Relaxed structures: ZrN

In strained ZrN, one N atom in 18 was replaced by B or C. All runs used one cell of 36 atoms, in which the atoms and the lattice normal to the strained plane relaxed.

B substituting for N in ZrN (P63/mmc), under +0.8% of biaxial strain in the (0001) plane, 1 in 18, relaxed in PBEsol (Quantum ESPRESSO):
{"group": "R-3m", "cell": {"a": 9.571, "c": 16.316}, "sites": [["B", "3a", 0, 0, 0], ["N", "3b", 0, 0, 0.5], ["N", "6c", 0, 0, 0.1678], ["N", "6c", 0, 0, 0.334], ["N", "18f", 0, 0.3363, 0], ["N", "18g", 0, 0.3346, 0.5], ["Zr", "18h", 0.1061, 0.553, 0.7494], ["Zr", "18h", 0.1106, 0.2213, 0.7504], ["Zr", "18h", 0.111, 0.5555, 0.0832]]}

C substituting for N in ZrN (P63/mmc), under +0.8% of biaxial strain in the (0001) plane, 1 in 18, relaxed in PBEsol (Quantum ESPRESSO):
{"group": "R-3m", "cell": {"a": 9.571, "c": 16.284}, "sites": [["C", "3a", 0, 0, 0], ["N", "3b", 0, 0, 0.5], ["N", "6c", 0, 0, 0.1678], ["N", "6c", 0, 0, 0.3337], ["N", "18f", 0, 0.3345, 0], ["N", "18g", 0, 0.3339, 0.5], ["Zr", "18h", 0.1104, 0.5552, 0.7492], ["Zr", "18h", 0.1108, 0.5554, 0.0833], ["Zr", "18h", 0.1108, 0.2217, 0.7502]]}
